Relaxed structures: Ta

The amount of Mo in Ta was varied, by putting it in place of one Ta atom in cells of 32, 16 and 8 atoms. In each cell the atoms and the lattice relaxed.

Mo substituting for Ta in Ta (Im-3m), 3.12% Mo, relaxed in PBE (Quantum ESPRESSO):
{"group": "Fm-3m", "cell": {"a": 13.256}, "sites": [["Mo", "4a", 0, 0, 0], ["Ta", "4b", 0, 0, 0.5], ["Ta", "8c", 0.25, 0.25, 0.25], ["Ta", "24d", 0, 0.25, 0.25], ["Ta", "24e", 0, 0, 0.2528], ["Ta", "32f", 0.1228, 0.1228, 0.1228], ["Ta", "32f", 0.1256, 0.1256, 0.3744]]}

Mo substituting for Ta in Ta (Im-3m), 6.25% Mo, relaxed in PBE (Quantum ESPRESSO):
{"group": "Pm-3m", "cell": {"a": 6.619}, "sites": [["Mo", "1a", 0, 0, 0], ["Ta", "1b", 0.5, 0.5, 0.5], ["Ta", "3c", 0, 0.5, 0.5], ["Ta", "3d", 0, 0, 0.5], ["Ta", "8g", 0.2467, 0.2467, 0.2467]]}

Mo substituting for Ta in Ta (Im-3m), 12.5% Mo, relaxed in PBE (Quantum ESPRESSO):
{"group": "Im-3m", "cell": {"a": 6.595}, "sites": [["Mo", "2a", 0, 0, 0], ["Ta", "6b", 0, 0, 0.5], ["Ta", "8c", 0.25, 0.25, 0.25]]}
